Relaxed structures from a DFT study of P on F's site in YOF (R-3m)

They can include metastable forms and reference structures, such as a clean host or a free molecule. Learned potentials proposed many of the starting structures, and made any amorphous part.

A periodic cell (F21O22PY22, charge +6), relaxed in HSE06:
66
Lattice="7.5924 -6.5752 0 -7.5924 -2.1917 6.2998 -1.8981 -7.6711 -6.2998" pbc="T T T"
F 1.949 -11.944 -5.557
F 0.069 -8.692 -5.564
Y 3.834 -13.103 -4.501
Y -1.775 -9.754 -4.531
Y 1.883 -9.872 -4.443
O 0.039 -10.951 -4.004
O 3.811 -10.919 -3.958
O -1.889 -7.618 -3.967
O 1.894 -7.672 -3.85
O -0.2 -13.27 -2.524
O 5.746 -9.685 -2.377
O -5.67 -9.817 -2.334
O -1.846 -9.833 -2.303
O -3.83 -6.511 -2.27
O -0.02 -6.538 -2.276
O 1.836 -9.878 -2.19
Y 1.824 -14.198 -1.844
Y -0.068 -11.035 -1.776
Y -3.742 -10.921 -1.84
Y -1.932 -7.618 -1.794
Y 0.075 -4.373 -1.811
Y 3.785 -10.928 -1.747
Y 1.696 -7.749 -1.622
Y 5.906 -7.729 -1.444
F -3.797 -8.737 -0.842
F 3.773 -8.405 -0.757
F 2.238 -5.631 -0.827
F -1.899 -12.117 -0.724
F 1.752 -12.105 -0.702
F -7.645 -8.762 -0.741
F -1.873 -5.439 -0.707
F -5.667 -11.96 -0.642
F -0.12 -8.65 -0.564
F 0.14 -2.31 -0.631
F -5.788 -7.666 0.644
F -3.783 -4.344 0.648
F -1.859 -14.219 0.723
F -3.753 -11.037 0.657
F 5.807 -7.627 0.721
F 0.129 -4.652 0.709
F -0.062 -10.961 0.791
F 1.759 -7.55 0.863
Y -4.253 -9.042 1.222
Y -1.87 -5.089 1.542
O -2.006 -9.161 1.647
O -3.262 -6.97 1.636
Y 2.088 -5.369 1.622
Y -1.908 -12.178 1.697
Y 0.301 -8.967 1.667
Y 3.853 -8.665 1.735
Y -5.753 -5.484 1.655
Y -7.646 -8.755 1.768
O 3.849 -6.514 2.246
O -1.823 -3.116 2.223
O 2.052 -9.947 2.269
O -0.871 -7.071 2.303
O -7.58 -6.564 2.29
P -2.209 -7.821 2.396
O -2.924 -8.248 3.678
O 0.027 -8.898 3.927
O -5.501 -5.578 3.875
O -1.972 -5.396 3.853
Y -5.588 -3.29 4.554
Y -0.028 -6.618 4.662
Y -3.697 -6.353 4.824
F -1.834 -7.589 5.749

A periodic cell (F21O22PY22, charge +5, net moment 1 μB), relaxed in HSE06:
66
Lattice="7.5924 -6.5752 0 -7.5924 -2.1917 6.2998 -1.8981 -7.6711 -6.2998" pbc="T T T"
F 0.181 -8.826 -5.596
Y 3.813 -13.131 -4.479
Y -1.816 -9.824 -4.536
Y 1.903 -9.883 -4.443
O 0.006 -11.001 -3.982
O 3.806 -10.952 -3.972
O -1.886 -7.666 -3.994
O 1.876 -7.688 -3.819
O -0.172 -13.266 -2.394
O -5.65 -9.793 -2.253
O -1.849 -9.81 -2.295
O 5.635 -9.815 -2.269
O -3.831 -6.57 -2.265
O -0.03 -6.538 -2.266
O 1.829 -9.914 -2.218
Y -0.058 -11.024 -1.774
Y -5.741 -7.622 -1.783
Y -1.907 -7.621 -1.777
Y 0.032 -4.338 -1.815
Y 3.747 -10.969 -1.747
Y -3.731 -10.753 -1.716
Y 1.706 -7.769 -1.63
Y 5.79 -7.748 -1.556
Y -1.892 -14.237 -1.451
F -5.438 -12.117 -0.844
F -2.109 -12.108 -0.786
F -7.855 -9.025 -0.818
F 3.744 -8.447 -0.794
F -1.907 -5.459 -0.769
F 1.817 -12.117 -0.676
F -3.742 -8.708 -0.706
F -0.079 -8.749 -0.658
F 2.094 -5.661 -0.733
F 0.15 -2.074 -0.727
F -0.081 -11.043 0.609
F -5.832 -7.738 0.633
F 0.089 -4.388 0.621
F -3.826 -4.263 0.62
F 5.752 -7.777 0.712
F -1.823 -14.184 0.779
F -3.777 -10.946 0.765
F 1.849 -7.669 0.832
F 3.745 -4.317 0.76
Y -1.91 -5.15 1.413
Y -4.103 -8.878 1.498
Y 0.203 -9.015 1.594
O -0.73 -6.957 1.703
Y -5.789 -5.471 1.717
Y 1.958 -5.453 1.695
Y -1.877 -12.088 1.808
O -1.969 -9.042 1.752
Y -7.613 -8.803 1.799
Y 3.836 -8.688 1.779
O -3.234 -6.875 1.794
O -7.585 -6.604 2.296
O 3.798 -6.522 2.284
O 2.048 -9.912 2.361
O -1.853 -3.245 2.39
P -1.927 -7.617 2.702
O -0.661 -8.318 3.649
O -3.152 -8.384 3.68
O -1.898 -6.153 3.658
O -5.493 -5.645 3.928
Y -5.463 -3.453 4.574
Y -3.768 -6.607 4.839
F -1.872 -7.659 5.864

A periodic cell (F21O22PY22, charge +4), relaxed in HSE06:
66
Lattice="7.5924 -6.5752 0 -7.5924 -2.1917 6.2998 -1.8981 -7.6711 -6.2998" pbc="T T T"
F -0.019 -8.775 -5.657
Y 3.805 -13.161 -4.49
Y 1.889 -9.944 -4.52
Y -1.812 -9.768 -4.545
O 1.921 -14.186 -3.979
O 0.042 -10.955 -3.996
O 3.798 -11.011 -3.989
O -1.918 -7.647 -3.984
O 1.685 -7.818 -3.927
O -0.199 -13.254 -2.485
O 5.675 -9.632 -2.485
O -1.854 -9.828 -2.272
O 1.9 -9.916 -2.24
O -5.692 -9.821 -2.246
O -3.809 -6.557 -2.222
O -0.031 -6.57 -2.246
Y -0.035 -10.986 -1.775
Y 3.809 -10.917 -1.754
Y 0.042 -4.387 -1.804
Y -3.767 -10.878 -1.698
Y -5.744 -7.657 -1.742
Y 1.826 -7.72 -1.681
Y -1.916 -7.649 -1.729
Y 5.702 -7.636 -1.635
F -5.648 -12.08 -0.668
F -1.884 -12.063 -0.676
F 1.713 -12.14 -0.67
F -7.605 -8.716 -0.662
F 1.905 -5.478 -0.687
F -1.846 -5.221 -0.702
F 0.057 -2.293 -0.73
F -3.831 -8.786 -0.586
F 0.043 -8.818 -0.573
F 3.793 -8.762 -0.599
F -1.952 -14.278 0.643
F 5.746 -7.598 0.621
F 3.828 -4.409 0.64
F -3.833 -4.471 0.717
F -3.764 -10.994 0.819
F -5.697 -7.686 0.837
F 1.882 -7.605 0.845
F -0.041 -10.986 0.885
F 0.057 -4.391 0.85
P -1.924 -7.613 1.19
Y 2.021 -5.384 1.644
Y -1.927 -12.231 1.658
Y -4.19 -9.022 1.741
Y 0.376 -8.981 1.741
Y -5.764 -5.522 1.666
Y -1.898 -4.981 1.676
O -1.91 -9.094 1.797
Y -7.678 -8.803 1.759
Y 3.837 -8.642 1.782
O -3.199 -6.924 1.915
O -0.655 -6.926 1.905
O 2.101 -9.979 2.334
O -7.634 -6.623 2.286
O -1.871 -3.014 2.333
O -5.518 -5.638 3.847
O -3.841 -8.831 3.935
O 0.062 -8.826 3.939
O -1.888 -5.383 3.894
Y -3.71 -6.614 4.593
Y -0.048 -6.615 4.594
Y -5.596 -3.342 4.602
F -1.895 -7.651 5.532

A periodic cell (F21O22PY22, charge +3, net moment 1 μB), relaxed in HSE06:
66
Lattice="7.5924 -6.5752 0 -7.5924 -2.1917 6.2998 -1.8981 -7.6711 -6.2998" pbc="T T T"
F 0.007 -8.799 -5.622
Y 3.762 -13.137 -4.553
Y -1.851 -9.852 -4.562
Y 1.926 -9.878 -4.561
O -1.945 -7.665 -4.061
O 0.041 -10.957 -4.023
O 3.814 -10.995 -4.038
O 1.79 -7.712 -3.972
O -0.2 -13.261 -2.481
O 5.676 -9.654 -2.457
O 1.938 -9.906 -2.343
O -1.844 -9.822 -2.291
O -3.847 -6.536 -2.291
O -5.649 -9.793 -2.211
O -0.039 -6.643 -2.249
Y -1.974 -7.631 -1.866
Y 0 -10.98 -1.806
Y 3.797 -10.914 -1.771
Y -5.76 -7.635 -1.75
Y -3.741 -10.884 -1.678
Y 1.871 -7.732 -1.727
Y -0.014 -4.408 -1.738
Y 5.695 -7.647 -1.594
F 1.713 -12.09 -0.677
F -5.6 -12.049 -0.679
F -1.84 -12.032 -0.666
F -7.643 -8.764 -0.681
F 1.894 -5.546 -0.698
F -1.904 -5.342 -0.726
F 0.287 -9.016 -0.572
F -3.736 -8.705 -0.608
F 3.78 -8.745 -0.631
F -0.034 -2.254 -0.639
F -1.929 -14.256 0.63
F -3.85 -4.385 0.624
F 3.788 -4.388 0.649
F -5.769 -7.689 0.699
F 5.687 -7.629 0.663
F -3.712 -10.899 0.835
F -0.025 -4.445 0.843
P -1.61 -7.698 0.925
F 1.925 -7.643 0.868
F -0.035 -11.024 0.999
Y 1.981 -5.395 1.632
Y -1.906 -12.223 1.668
O -1.841 -9.067 1.704
Y 0.469 -9.043 1.775
Y -7.649 -8.818 1.752
Y -4.093 -8.756 1.753
Y 3.875 -8.664 1.8
O -0.537 -6.914 1.829
Y -5.715 -5.576 1.791
Y -2.099 -5.177 1.765
O -7.633 -6.681 2.343
O -3.836 -6.567 2.314
O 3.8 -6.513 2.307
O 2.185 -10.008 2.408
O -1.89 -3.135 2.35
O -3.764 -8.845 3.95
O 0.048 -8.841 3.939
O -1.838 -5.433 3.957
O -5.704 -5.536 4.064
Y -3.781 -6.596 4.541
Y -0.048 -6.625 4.619
Y -5.597 -3.336 4.657
F -1.909 -7.66 5.573

A periodic cell (F21O22PY22, charge +2), relaxed in HSE06:
66
Lattice="7.5924 -6.5752 0 -7.5924 -2.1917 6.2998 -1.8981 -7.6711 -6.2998" pbc="T T T"
F -0.005 -8.789 -5.628
Y 3.772 -13.152 -4.56
Y -1.866 -9.86 -4.566
Y 1.936 -9.864 -4.587
O 3.827 -11.009 -4.065
O 0.032 -10.957 -4.044
O -1.939 -7.67 -4.05
O 1.819 -7.691 -3.997
O -0.187 -13.255 -2.479
O 5.667 -9.656 -2.47
O 1.974 -9.918 -2.413
O -1.831 -9.819 -2.284
O -0.027 -6.659 -2.252
O -3.84 -6.543 -2.298
O -5.649 -9.796 -2.224
Y 0.018 -10.987 -1.828
Y 3.802 -10.922 -1.785
Y -5.75 -7.64 -1.755
Y -1.961 -7.63 -1.827
Y -3.742 -10.879 -1.681
Y 1.884 -7.742 -1.746
Y 5.696 -7.622 -1.656
Y -0.033 -4.404 -1.729
F -1.903 -5.355 -0.754
F 1.728 -12.079 -0.705
F -5.627 -12.037 -0.674
F -1.832 -12.032 -0.688
F -7.624 -8.751 -0.687
F 1.87 -5.525 -0.699
F 0.485 -9.147 -0.595
F 3.781 -8.768 -0.648
F -3.746 -8.713 -0.625
F -0.071 -2.254 -0.63
F -1.92 -14.261 0.606
F 5.674 -7.622 0.641
F -3.847 -4.417 0.615
F -5.753 -7.654 0.693
F 3.777 -4.397 0.661
F -3.706 -10.9 0.812
F 1.935 -7.623 0.842
F -0.036 -4.453 0.827
F -0.048 -11.039 0.987
P -1.565 -7.719 0.951
Y -1.91 -12.214 1.649
Y 1.952 -5.415 1.635
Y 0.429 -9.014 1.737
Y -7.637 -8.819 1.749
Y -4.031 -8.679 1.774
Y 3.875 -8.683 1.783
Y -5.743 -5.55 1.804
Y -2.127 -5.261 1.809
O -1.85 -9.098 1.87
O -0.515 -6.874 1.988
O -7.644 -6.686 2.349
O 3.801 -6.522 2.303
O -1.889 -3.152 2.346
O 2.174 -9.992 2.39
O -3.912 -6.52 2.403
O -3.793 -8.817 3.992
O 0.068 -8.849 3.962
O -1.882 -5.416 4.011
O -5.756 -5.499 4.09
Y -3.827 -6.573 4.587
Y -0.069 -6.632 4.556
Y -5.615 -3.313 4.641
F -1.912 -7.655 5.564

A periodic cell (F21O22PY22, charge +1, net moment 1 μB), relaxed in HSE06:
66
Lattice="7.5924 -6.5752 0 -7.5924 -2.1917 6.2998 -1.8981 -7.6711 -6.2998" pbc="T T T"
F 0.014 -8.765 -5.591
Y 3.763 -13.147 -4.584
Y 1.91 -9.868 -4.571
Y -1.897 -9.842 -4.584
O -1.903 -7.645 -4.07
O -0.012 -10.984 -4.047
O 3.804 -10.983 -4.042
O 1.917 -7.678 -3.995
O -0.145 -13.222 -2.395
O 1.923 -9.911 -2.373
O -3.852 -6.622 -2.355
O -1.873 -9.837 -2.335
O 5.673 -9.814 -2.321
O 0.018 -6.627 -2.315
O -5.671 -9.784 -2.187
Y -1.906 -7.644 -1.883
Y -0.007 -10.973 -1.803
Y 3.785 -10.973 -1.783
Y -5.753 -7.63 -1.752
Y 1.875 -7.737 -1.736
Y 5.683 -7.69 -1.721
Y -0.048 -4.414 -1.731
Y -3.756 -10.836 -1.636
F -1.964 -5.414 -0.974
F 0.159 -8.989 -0.772
F -5.694 -12.05 -0.665
F 1.838 -12.084 -0.739
F -1.855 -11.998 -0.669
F 3.749 -8.779 -0.653
F -0.009 -2.215 -0.655
F -7.611 -8.73 -0.65
F 1.834 -5.531 -0.64
F -3.562 -8.667 -0.54
F -1.919 -14.226 0.644
F -3.798 -10.943 0.71
F -5.655 -7.683 0.693
F 5.661 -7.633 0.66
F -3.828 -4.393 0.66
F 3.763 -4.402 0.679
F 0.064 -11.077 0.773
F 1.832 -7.731 0.81
F -0.14 -4.396 0.771
P -1.218 -7.227 0.863
Y -1.912 -12.08 1.747
Y -7.561 -8.776 1.735
Y 1.877 -5.461 1.682
Y 0.167 -9.127 1.85
Y -3.799 -8.783 1.82
Y 3.779 -8.672 1.772
Y -5.697 -5.573 1.799
Y -2.152 -5.163 1.934
O -0.256 -6.696 2.143
O -1.882 -9.875 2.302
O -7.61 -6.623 2.324
O 3.737 -6.531 2.281
O 2.078 -9.986 2.401
O -3.822 -6.57 2.386
O -1.94 -3.076 2.378
O 0.06 -8.797 4.039
O -3.806 -8.783 4.052
O -5.724 -5.527 4.071
O -1.899 -5.384 4.088
Y -3.835 -6.594 4.621
Y -0.052 -6.601 4.634
Y -5.633 -3.32 4.648
F -1.909 -7.656 5.585

A periodic cell (F21O22PY22), relaxed in HSE06:
66
Lattice="7.5924 -6.5752 0 -7.5924 -2.1917 6.2998 -1.8981 -7.6711 -6.2998" pbc="T T T"
F 0.014 -8.767 -5.588
Y 3.77 -13.159 -4.576
Y 1.915 -9.855 -4.579
Y -1.9 -9.838 -4.566
O -1.89 -7.641 -4.056
O -0.018 -10.987 -4.044
O 3.802 -10.99 -4.046
O 1.943 -7.668 -4.014
O -0.122 -13.222 -2.378
O 1.93 -9.903 -2.393
O -3.851 -6.624 -2.352
O -1.875 -9.835 -2.317
O 5.672 -9.831 -2.309
O 0.042 -6.614 -2.343
O -5.679 -9.794 -2.197
Y -0.002 -10.98 -1.811
Y 3.777 -10.973 -1.791
Y 1.885 -7.725 -1.755
Y -1.873 -7.626 -1.832
Y 5.68 -7.709 -1.709
Y -5.74 -7.636 -1.748
Y -0.06 -4.423 -1.71
Y -3.76 -10.844 -1.647
F -1.998 -5.387 -1.01
F 0.192 -9.012 -0.803
F 1.844 -12.065 -0.747
F -5.702 -12.042 -0.664
F -1.854 -12.013 -0.686
F 3.76 -8.785 -0.665
F -7.605 -8.742 -0.661
F -3.614 -8.677 -0.571
F 1.85 -5.53 -0.649
F -0.024 -2.195 -0.64
F -1.91 -14.235 0.635
F -3.777 -10.951 0.693
F -5.658 -7.653 0.684
F 5.655 -7.638 0.677
F -3.833 -4.392 0.668
F -0.125 -4.358 0.749
F 3.763 -4.399 0.686
F 0.046 -11.07 0.764
F 1.867 -7.743 0.787
P -1.235 -7.252 0.836
Y -7.542 -8.776 1.73
Y 1.833 -5.497 1.687
Y -1.911 -12.099 1.752
Y -3.69 -8.72 1.812
Y 3.771 -8.689 1.779
Y -5.721 -5.554 1.814
Y 0.103 -9.105 1.86
Y -2.153 -5.212 1.935
O -0.187 -6.655 2.174
O -1.888 -9.953 2.342
O -7.614 -6.621 2.328
O 3.736 -6.542 2.284
O 2.053 -9.972 2.406
O -3.879 -6.532 2.423
O -1.935 -3.095 2.378
O -3.784 -8.767 4.053
O 0.039 -8.806 4.053
O -5.752 -5.51 4.096
O -1.915 -5.393 4.1
Y -3.845 -6.586 4.638
Y -0.063 -6.606 4.584
Y -5.651 -3.315 4.647
F -1.91 -7.657 5.601

A periodic cell (F21O22PY22, charge -1, net moment 1 μB), relaxed in HSE06:
66
Lattice="7.5924 -6.5752 0 -7.5924 -2.1917 6.2998 -1.8981 -7.6711 -6.2998" pbc="T T T"
F 0.028 -8.8 -5.649
Y 3.773 -13.138 -4.627
Y -1.89 -9.9 -4.613
Y 1.92 -9.87 -4.569
O -1.902 -7.677 -4.211
O 3.829 -10.965 -4.057
O 0.013 -10.962 -4.024
O 1.838 -7.702 -3.984
O -1.872 -9.861 -2.372
O 1.969 -9.916 -2.368
O -3.793 -6.574 -2.394
O -0.016 -6.58 -2.365
O 5.688 -9.835 -2.322
O 0.051 -13.122 -2.248
O 3.765 -6.583 -2.224
Y -1.908 -7.683 -1.986
Y 3.824 -10.979 -1.771
Y 0.035 -10.942 -1.754
Y -5.672 -7.677 -1.768
Y -3.796 -10.914 -1.736
Y 1.864 -7.712 -1.732
Y 5.685 -7.671 -1.725
Y -0.035 -4.403 -1.742
F -3.99 -8.868 -0.869
F 0.231 -8.911 -0.822
F -1.903 -5.363 -0.78
F 1.951 -12.053 -0.67
F -5.67 -12.043 -0.685
F -1.892 -11.992 -0.699
F -7.557 -8.752 -0.676
F 3.76 -8.807 -0.694
F 1.851 -5.506 -0.667
F -0.052 -2.212 -0.665
P -1.896 -7.704 0.564
F -1.87 -14.192 0.666
F 0.007 -10.958 0.716
F -3.8 -10.92 0.722
F -5.682 -7.67 0.721
F 1.897 -7.679 0.735
F 5.63 -7.688 0.66
F -3.766 -4.396 0.73
F -0.023 -4.402 0.726
F 3.784 -4.384 0.689
Y -1.888 -12.009 1.735
Y 3.789 -8.781 1.74
Y -7.581 -8.746 1.692
Y -5.701 -5.476 1.77
Y 1.894 -5.479 1.774
Y -3.88 -8.742 1.86
Y 0.083 -8.746 1.86
Y -1.911 -5.452 1.874
O 1.929 -9.908 2.325
O -7.596 -6.57 2.299
O 3.793 -6.574 2.281
O -1.897 -3.237 2.323
O -1.896 -9.863 2.357
O -3.898 -6.517 2.449
O 0.094 -6.513 2.444
O -3.86 -2.216 3.958
O 0.022 -8.766 4.083
O -5.751 -5.469 4.081
O -1.901 -5.464 4.073
Y -3.837 -6.56 4.611
Y 0.03 -6.54 4.61
Y -5.683 -3.303 4.587
F -1.899 -7.658 5.615

A periodic cell (F21O22PY22, charge -2), relaxed in HSE06:
66
Lattice="7.5924 -6.5752 0 -7.5924 -2.1917 6.2998 -1.8981 -7.6711 -6.2998" pbc="T T T"
F 0.024 -8.801 -5.654
Y 3.785 -13.148 -4.612
Y -1.895 -9.892 -4.598
Y 1.923 -9.87 -4.569
O -1.894 -7.676 -4.192
O 3.827 -10.975 -4.057
O 0.019 -10.959 -4.019
O 1.845 -7.712 -3.993
O -1.871 -9.877 -2.371
O 1.976 -9.916 -2.369
O -3.79 -6.576 -2.383
O -0.003 -6.57 -2.364
O 5.691 -9.846 -2.33
O 0.059 -13.119 -2.242
O 3.778 -6.576 -2.221
Y -1.893 -7.688 -1.918
Y 3.834 -10.98 -1.769
Y -3.798 -10.929 -1.755
Y 0.035 -10.941 -1.754
Y -5.67 -7.678 -1.759
Y 1.878 -7.698 -1.75
Y 5.682 -7.688 -1.712
Y -0.036 -4.399 -1.741
F -4.004 -8.888 -0.885
F 0.24 -8.903 -0.852
F -1.898 -5.212 -0.799
F 1.948 -12.05 -0.669
F -5.674 -12.041 -0.686
F -1.892 -12.007 -0.707
F -7.561 -8.754 -0.677
F 3.765 -8.804 -0.693
F 1.861 -5.501 -0.666
F -0.058 -2.206 -0.658
P -1.904 -7.662 0.569
F -1.867 -14.204 0.67
F -0.006 -10.963 0.697
F -3.791 -10.94 0.712
F -5.681 -7.677 0.709
F 1.897 -7.679 0.726
F 5.629 -7.68 0.678
F -3.793 -4.382 0.73
F 0.005 -4.385 0.733
F 3.788 -4.384 0.694
Y -1.886 -12.021 1.746
Y -7.569 -8.756 1.702
Y 3.766 -8.784 1.744
Y -3.792 -8.759 1.827
Y -0.01 -8.758 1.826
Y -5.696 -5.479 1.773
Y -1.912 -5.476 1.819
Y 1.892 -5.486 1.776
O 1.908 -9.911 2.318
O -7.588 -6.575 2.294
O 3.794 -6.575 2.288
O -1.906 -3.216 2.315
O -1.899 -9.947 2.433
O -3.916 -6.509 2.458
O 0.111 -6.505 2.454
O -3.877 -2.22 3.955
O 0.004 -8.76 4.086
O -5.756 -5.459 4.088
O -1.902 -5.47 4.068
Y -3.83 -6.56 4.601
Y 0.021 -6.545 4.6
Y -5.706 -3.294 4.568
F -1.9 -7.654 5.631

A periodic cell (F21O22PY22, charge +6), relaxed in DD-RSH-CAM:
66
Lattice="7.5924 -6.5752 0 -7.5924 -2.1917 6.2998 -1.8981 -7.6711 -6.2998" pbc="T T T"
F 1.943 -11.945 -5.559
F 0.06 -8.693 -5.561
Y 3.837 -13.105 -4.5
Y -1.778 -9.751 -4.53
Y 1.882 -9.875 -4.445
O 0.038 -10.952 -4.008
O 3.812 -10.921 -3.964
O -1.887 -7.618 -3.974
O 1.894 -7.674 -3.86
O -0.198 -13.268 -2.524
O 5.744 -9.688 -2.382
O -5.674 -9.819 -2.337
O -1.845 -9.835 -2.305
O -3.83 -6.513 -2.267
O -0.015 -6.54 -2.28
O 1.84 -9.878 -2.194
Y 1.823 -14.2 -1.852
Y -0.066 -11.036 -1.788
Y -3.746 -10.92 -1.846
Y 3.787 -10.935 -1.758
Y -1.928 -7.619 -1.815
Y 0.066 -4.373 -1.82
Y 1.696 -7.75 -1.627
Y 5.906 -7.731 -1.446
F -3.798 -8.741 -0.851
F 3.771 -8.403 -0.755
F 2.239 -5.634 -0.824
F -1.889 -12.119 -0.725
F 1.74 -12.108 -0.703
F -7.642 -8.758 -0.743
F -1.874 -5.438 -0.708
F -5.676 -11.962 -0.642
F -0.107 -8.646 -0.564
F 0.126 -2.313 -0.629
F -5.783 -7.664 0.645
F -3.781 -4.355 0.644
F -1.852 -14.217 0.722
F -3.749 -11.034 0.654
F 5.806 -7.627 0.719
F 0.127 -4.668 0.715
F -0.065 -10.956 0.808
F 1.757 -7.547 0.866
Y -4.25 -9.038 1.213
Y -1.872 -5.089 1.542
Y 2.089 -5.371 1.623
Y -1.906 -12.19 1.694
O -2.011 -9.143 1.673
Y 0.302 -8.962 1.668
Y 3.854 -8.665 1.738
O -3.249 -6.982 1.66
Y -5.768 -5.475 1.653
Y -7.647 -8.756 1.765
O 3.85 -6.513 2.243
O -1.825 -3.118 2.22
O 2.052 -9.943 2.265
O -0.885 -7.077 2.325
O -7.58 -6.566 2.287
P -2.207 -7.819 2.411
O -2.891 -8.229 3.692
O 0.032 -8.902 3.934
O -5.512 -5.575 3.873
O -1.976 -5.386 3.86
Y -5.59 -3.289 4.551
Y -0.025 -6.619 4.669
Y -3.701 -6.351 4.822
F -1.823 -7.575 5.765

A periodic cell (F21O22PY22, charge +5, net moment 1 μB), relaxed in DD-RSH-CAM:
66
Lattice="7.5924 -6.5752 0 -7.5924 -2.1917 6.2998 -1.8981 -7.6711 -6.2998" pbc="T T T"
F 0.188 -8.829 -5.596
Y 3.817 -13.132 -4.479
Y -1.817 -9.822 -4.536
Y 1.903 -9.882 -4.436
O 0.006 -10.999 -3.984
O 3.805 -10.955 -3.972
O -1.885 -7.666 -3.997
O 1.878 -7.686 -3.821
O -0.162 -13.261 -2.397
O -5.651 -9.793 -2.256
O -1.848 -9.812 -2.298
O 5.626 -9.818 -2.269
O -3.826 -6.573 -2.263
O -0.029 -6.538 -2.268
O 1.835 -9.913 -2.218
Y -0.052 -11.021 -1.779
Y -5.735 -7.621 -1.788
Y -1.905 -7.624 -1.787
Y 0.022 -4.339 -1.817
Y 3.748 -10.978 -1.747
Y -3.732 -10.748 -1.719
Y 1.706 -7.769 -1.63
Y 5.789 -7.747 -1.554
Y -1.89 -14.242 -1.459
F -5.443 -12.112 -0.868
F -2.115 -12.113 -0.803
F -7.861 -9.031 -0.826
F 3.743 -8.434 -0.799
F -1.908 -5.462 -0.766
F 1.812 -12.121 -0.675
F -3.743 -8.717 -0.708
F -0.066 -8.745 -0.658
F 2.106 -5.666 -0.733
F 0.145 -2.075 -0.722
F -0.088 -11.037 0.601
F -5.83 -7.742 0.637
F 0.088 -4.397 0.624
F -3.819 -4.266 0.618
F 5.751 -7.782 0.707
F -1.821 -14.18 0.77
F -3.776 -10.943 0.768
F 1.845 -7.664 0.838
F 3.743 -4.309 0.753
Y -1.912 -5.16 1.412
Y -4.095 -8.87 1.493
Y 0.195 -9.006 1.591
O -0.742 -6.963 1.738
Y -5.817 -5.453 1.717
Y 1.976 -5.446 1.691
Y -1.882 -12.104 1.809
O -1.97 -9.024 1.776
Y -7.616 -8.807 1.8
Y 3.84 -8.687 1.781
O -3.213 -6.886 1.823
O -7.594 -6.61 2.296
O 3.805 -6.519 2.28
O 2.05 -9.903 2.36
O -1.851 -3.249 2.39
P -1.926 -7.622 2.72
O -0.676 -8.316 3.649
O -3.134 -8.375 3.682
O -1.898 -6.181 3.661
O -5.507 -5.639 3.925
Y -5.465 -3.45 4.576
Y -3.771 -6.603 4.833
F -1.873 -7.649 5.874

A periodic cell (F21O22PY22, charge +4), relaxed in DD-RSH-CAM:
66
Lattice="7.5924 -6.5752 0 -7.5924 -2.1917 6.2998 -1.8981 -7.6711 -6.2998" pbc="T T T"
F -0.03 -8.774 -5.659
Y 3.809 -13.164 -4.485
Y 1.895 -9.945 -4.52
Y -1.81 -9.774 -4.545
O 1.927 -14.184 -3.973
O 0.052 -10.952 -3.994
O 3.804 -11.018 -3.988
O -1.916 -7.651 -3.989
O 1.686 -7.822 -3.926
O -0.2 -13.255 -2.491
O 5.667 -9.615 -2.499
O -5.702 -9.823 -2.252
O -1.854 -9.835 -2.274
O 1.913 -9.919 -2.245
O -3.802 -6.557 -2.216
O -0.03 -6.577 -2.244
Y -0.029 -10.985 -1.781
Y 3.82 -10.912 -1.758
Y 0.044 -4.391 -1.807
Y -3.774 -10.878 -1.7
Y -5.741 -7.66 -1.742
Y -1.914 -7.659 -1.739
Y 1.828 -7.724 -1.683
Y 5.702 -7.635 -1.621
F 1.689 -12.153 -0.667
F -5.658 -12.077 -0.669
F -1.879 -12.061 -0.671
F -7.597 -8.704 -0.656
F 1.901 -5.476 -0.679
F -1.837 -5.171 -0.707
F 0.056 -2.303 -0.735
F -3.857 -8.807 -0.592
F 0.078 -8.838 -0.578
F 3.796 -8.764 -0.592
F -1.955 -14.277 0.644
F 5.747 -7.593 0.622
F 3.828 -4.41 0.64
F -3.838 -4.485 0.724
F -3.765 -10.998 0.835
F -0.042 -10.985 0.915
F -5.69 -7.68 0.864
F 1.884 -7.602 0.864
F 0.06 -4.392 0.882
P -1.923 -7.609 1.169
Y 2.029 -5.38 1.644
Y -1.928 -12.236 1.654
O -1.91 -9.071 1.748
Y -4.187 -9.021 1.741
Y 0.372 -8.975 1.741
Y -5.78 -5.517 1.662
Y -1.901 -4.978 1.676
Y -7.674 -8.807 1.76
Y 3.831 -8.642 1.785
O -3.173 -6.937 1.884
O -0.677 -6.933 1.869
O 2.096 -9.979 2.338
O -7.643 -6.63 2.292
O -1.875 -3.01 2.334
O -5.52 -5.645 3.838
O -3.84 -8.829 3.936
O 0.062 -8.817 3.943
O -1.89 -5.381 3.896
Y -3.714 -6.611 4.604
Y -0.044 -6.61 4.611
Y -5.601 -3.34 4.602
F -1.897 -7.647 5.524
